Relaxed structures: Mo4S3Se2Te3

Biaxial strain was applied to Mo4S3Se2Te3 in the (001) plane. Positive strain is tensile. Indices refer to the conventional cell of the ordered crystal (Pm). The atoms and the rest of the lattice relaxed, so that the only stress is the imposed one.

Mo4S3Se2Te3 (Pm), +1% biaxial strain in the (001) plane, relaxed in PBE+D3(BJ) (GPAW):
{"group": "Pm", "cell": {"a": 5.741, "b": 3.342, "c": 13.007, "beta": 92.54}, "sites": [["Mo", "1a", 0.0283, 0, 0.2488], ["Mo", "1a", 0.2965, 0, 0.7505], ["Mo", "1b", 0.5158, 0.5, 0.2481], ["Mo", "1b", 0.8257, 0.5, 0.7508], ["S", "1a", 0.3679, 0, 0.3627], ["S", "1a", 0.9638, 0, 0.6334], ["S", "1a", 0.9876, 0, 0.8694], ["Se", "1a", 0.3424, 0, 0.1183], ["Se", "1b", 0.8436, 0.5, 0.1236], ["Te", "1b", 0.4647, 0.5, 0.6079], ["Te", "1b", 0.4939, 0.5, 0.8921], ["Te", "1b", 0.8699, 0.5, 0.3943]]}

Mo4S3Se2Te3 (Pm), +2% biaxial strain in the (001) plane, relaxed in PBE+D3(BJ) (GPAW):
{"group": "Pm", "cell": {"a": 5.797, "b": 3.375, "c": 12.947, "beta": 92.57}, "sites": [["Mo", "1a", 0.0286, 0, 0.2488], ["Mo", "1a", 0.2956, 0, 0.7505], ["Mo", "1b", 0.5147, 0.5, 0.2481], ["Mo", "1b", 0.8273, 0.5, 0.7509], ["S", "1a", 0.3675, 0, 0.3626], ["S", "1a", 0.9641, 0, 0.6334], ["S", "1a", 0.9879, 0, 0.8695], ["Se", "1a", 0.3422, 0, 0.1183], ["Se", "1b", 0.8432, 0.5, 0.1241], ["Te", "1b", 0.4653, 0.5, 0.6086], ["Te", "1b", 0.4942, 0.5, 0.8915], ["Te", "1b", 0.8694, 0.5, 0.3938]]}

Mo4S3Se2Te3 (Pm), +3% biaxial strain in the (001) plane, relaxed in PBE+D3(BJ) (GPAW):
{"group": "Pm", "cell": {"a": 5.854, "b": 3.408, "c": 12.887, "beta": 92.64}, "sites": [["Mo", "1a", 0.0294, 0, 0.2487], ["Mo", "1a", 0.2942, 0, 0.7505], ["Mo", "1b", 0.5142, 0.5, 0.2481], ["Mo", "1b", 0.8284, 0.5, 0.7509], ["S", "1a", 0.3677, 0, 0.3624], ["S", "1a", 0.9637, 0, 0.6335], ["S", "1a", 0.9879, 0, 0.8695], ["Se", "1a", 0.3423, 0, 0.1184], ["Se", "1b", 0.843, 0.5, 0.1246], ["Te", "1b", 0.4652, 0.5, 0.6092], ["Te", "1b", 0.4942, 0.5, 0.8908], ["Te", "1b", 0.8697, 0.5, 0.3934]]}

Mo4S3Se2Te3 (Pm), +3% biaxial strain in the (001) plane, other dimensions held, relaxed in PBE+D3(BJ) (GPAW):
{"group": "Pm", "cell": {"a": 5.854, "b": 3.408, "c": 13.069, "beta": 92.52}, "sites": [["Mo", "1a", 0.0302, 0, 0.2488], ["Mo", "1a", 0.2936, 0, 0.7505], ["Mo", "1b", 0.5149, 0.5, 0.2483], ["Mo", "1b", 0.8275, 0.5, 0.7507], ["S", "1a", 0.3679, 0, 0.3611], ["S", "1a", 0.9635, 0, 0.6348], ["S", "1a", 0.9866, 0, 0.8677], ["Se", "1a", 0.3438, 0, 0.1201], ["Se", "1b", 0.8441, 0.5, 0.1263], ["Te", "1b", 0.4651, 0.5, 0.6108], ["Te", "1b", 0.493, 0.5, 0.8892], ["Te", "1b", 0.8697, 0.5, 0.3917]]}
